Relaxed structures: MgCdZn2O4

One point defect at a time was put into MgCdZn2O4: O vacancy (next to 1 Cd, 1 Mg and 4 Zn); Mg-on-Zn antisite; Cd-on-Zn antisite. The perfect cell has 32 atoms. Its lattice was held, and the atoms relaxed.

MgCdZn2O4 (Cmmm), relaxed in HSE06:
{"group": "Cmmm", "cell": {"a": 6.215, "b": 8.74, "c": 3.083}, "sites": [["Cd", "2c", 0, 0.5, 0.5], ["Mg", "2d", 0, 0, 0.5], ["O", "4g", 0.2289, 0, 0], ["O", "4j", 0, 0.2398, 0.5], ["Zn", "4e", 0.25, 0.25, 0]]}

A neutral O vacancy (next to 1 Cd, 1 Mg and 4 Zn) in MgCdZn2O4 (Cmmm), 32-atom cell, relaxed in HSE06:
{"group": "Imm2", "cell": {"a": 6.215, "b": 12.33, "c": 8.74}, "sites": [["Cd", "2a", 0, 0, 0.5705], ["Cd", "2b", 0, 0.5, 0.4989], ["Cd", "4d", 0, 0.2506, 0.5014], ["Mg", "2a", 0, 0, 0.0061], ["Mg", "2b", 0, 0.5, 0.9994], ["Mg", "4d", 0, 0.2486, 0.9947], ["O", "2a", 0, 0, 0.2397], ["O", "2b", 0, 0.5, 0.2362], ["O", "2b", 0, 0.5, 0.7576], ["O", "4d", 0, 0.2478, 0.2357], ["O", "4d", 0, 0.2576, 0.7558], ["O", "8e", 0.2256, 0.123, 0.9847], ["O", "8e", 0.2294, 0.3744, 0.9965], ["Zn", "8e", 0.2416, 0.3701, 0.2481], ["Zn", "8e", 0.2458, 0.1208, 0.2598]]}

A neutral O vacancy (next to 1 Cd, 1 Mg and 4 Zn) in MgCdZn2O4 (Cmmm), 32-atom cell, relaxed in PBEsol:
{"group": "Imm2", "cell": {"a": 6.209, "b": 12.318, "c": 8.728}, "sites": [["Cd", "2a", 0, 0, 0.5794], ["Cd", "2b", 0, 0.5, 0.5003], ["Cd", "4d", 0, 0.2511, 0.5019], ["Mg", "2a", 0, 0, 0.0029], ["Mg", "2b", 0, 0.5, 0.0002], ["Mg", "4d", 0, 0.2485, 0.9944], ["O", "2a", 0, 0, 0.238], ["O", "2b", 0, 0.5, 0.2369], ["O", "2b", 0, 0.5, 0.7587], ["O", "4d", 0, 0.2462, 0.235], ["O", "4d", 0, 0.2614, 0.7558], ["O", "8e", 0.225, 0.1231, 0.9805], ["O", "8e", 0.2303, 0.3749, 0.9984], ["Zn", "8e", 0.2403, 0.3698, 0.2473], ["Zn", "8e", 0.2447, 0.1203, 0.2611]]}

A neutral O vacancy (next to 1 Cd, 1 Mg and 4 Zn) in MgCdZn2O4 (Cmmm), 32-atom cell, relaxed in r2SCAN:
{"group": "Imm2", "cell": {"a": 6.215, "b": 12.322, "c": 8.736}, "sites": [["Cd", "2a", 0, 0, 0.5774], ["Cd", "2b", 0, 0.5, 0.4994], ["Cd", "4d", 0, 0.2509, 0.5013], ["Mg", "2a", 0, 0, 0.0047], ["Mg", "2b", 0, 0.5, 0.9996], ["Mg", "4d", 0, 0.2485, 0.9944], ["O", "2a", 0, 0, 0.239], ["O", "2b", 0, 0.5, 0.2362], ["O", "2b", 0, 0.5, 0.7585], ["O", "4d", 0, 0.247, 0.235], ["O", "4d", 0, 0.2597, 0.7561], ["O", "8e", 0.2248, 0.123, 0.9824], ["O", "8e", 0.2293, 0.3746, 0.9975], ["Zn", "8e", 0.2409, 0.3699, 0.2473], ["Zn", "8e", 0.2452, 0.1205, 0.2606]]}

A neutral Mg-on-Zn antisite in MgCdZn2O4 (Cmmm), 32-atom cell, relaxed in HSE06:
{"group": "C2/m", "cell": {"a": 10.724, "b": 12.33, "c": 6.215, "beta": 125.42}, "sites": [["Cd", "8j", 0.2493, 0.3749, 0.4994], ["Mg", "2a", 0, 0, 0], ["Mg", "8j", 0.2498, 0.375, 0.9996], ["O", "4i", 0.2474, 0, 0.2269], ["O", "4i", 0.2496, 0, 0.771], ["O", "8j", 0.0098, 0.124, 0.7624], ["O", "8j", 0.0104, 0.3751, 0.7605], ["O", "8j", 0.2491, 0.2497, 0.7704], ["Zn", "2b", 0, 0.5, 0], ["Zn", "2c", 0, 0, 0.5], ["Zn", "2d", 0, 0.5, 0.5], ["Zn", "4g", 0, 0.25, 0], ["Zn", "4h", 0, 0.2482, 0.5]]}

A neutral Mg-on-Zn antisite in MgCdZn2O4 (Cmmm), 32-atom cell, relaxed in PBEsol:
{"group": "C2/m", "cell": {"a": 10.711, "b": 12.318, "c": 6.209, "beta": 125.42}, "sites": [["Cd", "8j", 0.2491, 0.3749, 0.4992], ["Mg", "2a", 0, 0, 0], ["Mg", "8j", 0.2495, 0.3749, 0.9995], ["O", "4i", 0.2476, 0, 0.2263], ["O", "4i", 0.2498, 0, 0.7716], ["O", "8j", 0.01, 0.1242, 0.7619], ["O", "8j", 0.0105, 0.375, 0.7604], ["O", "8j", 0.2497, 0.2498, 0.7715], ["Zn", "2b", 0, 0.5, 0], ["Zn", "2c", 0, 0, 0.5], ["Zn", "2d", 0, 0.5, 0.5], ["Zn", "4g", 0, 0.2502, 0], ["Zn", "4h", 0, 0.2478, 0.5]]}

A neutral Mg-on-Zn antisite in MgCdZn2O4 (Cmmm), 32-atom cell, relaxed in r2SCAN:
{"group": "C2/m", "cell": {"a": 10.721, "b": 12.322, "c": 6.215, "beta": 125.43}, "sites": [["Cd", "8j", 0.2491, 0.3749, 0.499], ["Mg", "2a", 0, 0, 0], ["Mg", "8j", 0.2498, 0.375, 0.9996], ["O", "4i", 0.2475, 0, 0.2263], ["O", "4i", 0.2494, 0, 0.7715], ["O", "8j", 0.0101, 0.1241, 0.7628], ["O", "8j", 0.0108, 0.3751, 0.7611], ["O", "8j", 0.249, 0.2497, 0.7711], ["Zn", "2b", 0, 0.5, 0], ["Zn", "2c", 0, 0, 0.5], ["Zn", "2d", 0, 0.5, 0.5], ["Zn", "4g", 0, 0.2501, 0], ["Zn", "4h", 0, 0.2481, 0.5]]}

A neutral Cd-on-Zn antisite in MgCdZn2O4 (Cmmm), 32-atom cell, relaxed in HSE06:
{"group": "C2/m", "cell": {"a": 10.724, "b": 12.33, "c": 6.215, "beta": 125.42}, "sites": [["Cd", "2a", 0, 0, 0], ["Cd", "8j", 0.2498, 0.3743, 0.4983], ["Mg", "8j", 0.2472, 0.3738, 0.9999], ["O", "4i", 0.2369, 0.5, 0.7601], ["O", "4i", 0.2472, 0.5, 0.227], ["O", "8j", 0.0091, 0.3737, 0.7605], ["O", "8j", 0.0116, 0.1293, 0.7471], ["O", "8j", 0.244, 0.2481, 0.2233], ["Zn", "2b", 0, 0.5, 0], ["Zn", "2c", 0, 0, 0.5], ["Zn", "2d", 0, 0.5, 0.5], ["Zn", "4g", 0, 0.2526, 0], ["Zn", "4h", 0, 0.2518, 0.5]]}

A neutral Cd-on-Zn antisite in MgCdZn2O4 (Cmmm), 32-atom cell, relaxed in PBEsol:
{"group": "C2/m", "cell": {"a": 10.711, "b": 12.318, "c": 6.209, "beta": 125.42}, "sites": [["Cd", "2a", 0, 0, 0], ["Cd", "8j", 0.2494, 0.1256, 0.5007], ["Mg", "8j", 0.2467, 0.3739, 0.9994], ["O", "4i", 0.2371, 0.5, 0.7613], ["O", "4i", 0.2405, 0.5, 0.22], ["O", "8j", 0.0086, 0.3725, 0.7557], ["O", "8j", 0.0125, 0.1281, 0.7432], ["O", "8j", 0.2398, 0.2481, 0.2186], ["Zn", "2b", 0, 0.5, 0], ["Zn", "2c", 0, 0, 0.5], ["Zn", "2d", 0, 0.5, 0.5], ["Zn", "4g", 0, 0.2532, 0], ["Zn", "4h", 0, 0.2523, 0.5]]}

A neutral Cd-on-Zn antisite in MgCdZn2O4 (Cmmm), 32-atom cell, relaxed in r2SCAN:
{"group": "C2/m", "cell": {"a": 10.721, "b": 12.322, "c": 6.215, "beta": 125.43}, "sites": [["Cd", "2a", 0, 0, 0], ["Cd", "8j", 0.2499, 0.1256, 0.5012], ["Mg", "8j", 0.247, 0.3738, 0.9998], ["O", "4i", 0.2365, 0.5, 0.7608], ["O", "4i", 0.2451, 0.5, 0.2243], ["O", "8j", 0.0092, 0.3733, 0.7593], ["O", "8j", 0.0123, 0.1291, 0.7459], ["O", "8j", 0.2426, 0.2481, 0.2211], ["Zn", "2b", 0, 0.5, 0], ["Zn", "2c", 0, 0, 0.5], ["Zn", "2d", 0, 0.5, 0.5], ["Zn", "4g", 0, 0.2528, 0], ["Zn", "4h", 0, 0.252, 0.5]]}
